Crystal record: Ag3InSn2 (Cmcm)

The starting structure is a calculated one from the Alexandria database (agm003432657).

How was it computed?
We optimised the atoms and lattice with plane-wave r2SCAN in our DFT code, keeping the symmetry. For comparison we relaxed it with PBEsol (our DFT code) and the machine-learned potential PET-MAD-S 1.6.

Computing times, on virtual CPUs of a shared AMD EPYC server
Method | k-points | One run
r2SCAN (our DFT code) | 5×5×6 | 85 s on 1 CPU
r2SCAN (VASP) | 5×5×6 | not given
PBEsol (our DFT code) | 5×5×6 | 50 s on 1 CPU
r2SCAN (our DFT code, second run) | 5×5×6 | 53 s on 1 CPU
HSEsol (our DFT code) | 5×5×6 | 58 s on 8 CPUs
HSE06 (our DFT code) | 5×5×6 | 56 s on 8 CPUs
PET-MAD-S 1.6 | n/a | under 1 s on 1 CPU
One run is the wall time to compute the 12-atom cell from scratch, at fixed geometry with those k-points, plus any analysis of its bands, orbitals and charges, which differs between methods.

The density of states is a broadened average over interpolated bands, and can be 20% or more from the value at the Fermi level itself.

What does the calculation predict?
Property | Method and value
Formation energy (eV/atom) | r2SCAN gives 0.059, PBEsol gives −0.012, PET-MAD-S 1.6 gives 0.062
Volume per atom (Å³) | r2SCAN gives 22.37, PBEsol gives 21.59, PET-MAD-S 1.6 gives 22.39
Bulk modulus (GPa) | PBEsol gives 67, PET-MAD-S 1.6 gives 55
Density of states within 0.4 eV of E_F (states/eV per atom) | r2SCAN gives 0.32, PBEsol gives 0.33
Highest phonon at Γ (cm⁻¹) | PBEsol gives 185, PET-MAD-S 1.6 gives 178

It has no band gap in r2SCAN. It has none in HSEsol or HSE06 either.

What is known of its stability?
At 0 K, PBEsol finds no imaginary vibration at the zone centre. In r2SCAN it is unstable against its elements.

Where are the atoms?
The crystal is orthorhombic (Cmcm). Its primitive cell in POSCAR format:
Ag3InSn2
1.0
5.5682 -4.2741 0
5.5682 4.2741 0
0 0 5.6389
Ag In Sn
6 2 4
Direct
0 0 0
0 0 0.5
0.337 0.337 0
0.663 0.663 0
0.663 0.663 0.5
0.337 0.337 0.5
0.7092 0.2908 0.25
0.2908 0.7092 0.75
0.3711 0.9642 0.25
0.6289 0.0358 0.75
0.9642 0.3711 0.75
0.0358 0.6289 0.25